Crystal record: Ru4Rh3 (P63/m)

The starting structure is a calculated one from the Alexandria database (agm005534545).

Method
Our DFT code relaxed the cell in r2SCAN, with our DFT code's soft PAW datasets, plane waves to 500 eV, Gaussian smearing of 0.1 eV. That geometry also served for the hybrid HSE06 (our DFT code). A copy was also relaxed with PBEsol (our DFT code).

Computing times, on virtual CPUs of a shared AMD EPYC server
Method | k-points | One run
r2SCAN (our DFT code) | 5×5×7 | 55 s on 1 CPU
r2SCAN (VASP) | 5×5×7 | not given
PBEsol (our DFT code) | 5×5×7 | 35 s on 1 CPU
MS-B86bl (VASP) | 5×5×7 | not given
r2SCAN (our DFT code, second run) | 5×5×7 | 54 s on 2 CPUs
HSE06 (our DFT code) | 5×5×7 | 56 s on 8 CPUs
HSE12 (our DFT code) | 5×5×7 | 62 s on 8 CPUs
PBEsol+DMFT (w2dynamics) | 8×6×6 | not given
One run is the wall time to compute the 14-atom cell from scratch, at fixed geometry with those k-points, plus any analysis of its bands, orbitals and charges, which differs between methods. DMFT's k-points and times are for primitive cells, which can have fewer atoms, and one run covers its bands and all the iterations of its loop.

HSE06 tends to make a metal's bands too wide and its moments too large, so a GGA is often nearer to measurement. The density of states is a broadened average over interpolated bands, and can be 20% or more from the value at the Fermi level itself.

Structure
The crystal is hexagonal (P63/m). Its primitive cell in fractional coordinates:
a, b, c = 7.165, 7.165, 4.277 Å; α, β, γ = 90°, 90°, 120°
Ru 0.3333 0.6667 0.75
Ru 0.6667 0.3333 0.25
Ru 0.9042 0.5197 0.75
Ru 0.0958 0.4803 0.25
Ru 0.5197 0.6154 0.25
Ru 0.4803 0.3846 0.75
Ru 0.6154 0.0958 0.75
Ru 0.3846 0.9042 0.25
Rh 0.195 0.9552 0.75
Rh 0.805 0.0448 0.25
Rh 0.9552 0.7602 0.25
Rh 0.0448 0.2398 0.75
Rh 0.7602 0.805 0.75
Rh 0.2398 0.195 0.25

Properties
Property | Method and value
Formation energy (eV/atom) | r2SCAN gives 0.000, PBEsol gives −0.003
Volume per atom (Å³) | r2SCAN gives 13.58, PBEsol gives 13.40
Bulk modulus (GPa) | PBEsol gives 325
Density of states within 0.4 eV of E_F (states/eV per atom) | r2SCAN gives 0.98, HSE06 gives 0.77, PBEsol gives 1.00
Shear modulus (GPa) | PBEsol gives 169
Debye temperature from elasticity (K) | PBEsol gives 511

It has no band gap in r2SCAN, and the states at the Fermi level are mainly Ru d and Rh d. It has none in HSE06 or HSE12 either. Dynamical mean-field theory (PBEsol+DMFT in w2dynamics; U = 4.5 eV and J = 0.67 eV on Rh d; U = 4.7 eV and J = 0.62 eV on Ru d) describes the paramagnet at 600 K. Such results depend on U and J. The paramagnet is a Fermi liquid. It has a mass enhancement of 1.2 and no large unscreened d moment.

Stability
At 0 K, PBEsol finds no imaginary vibration at the zone centre.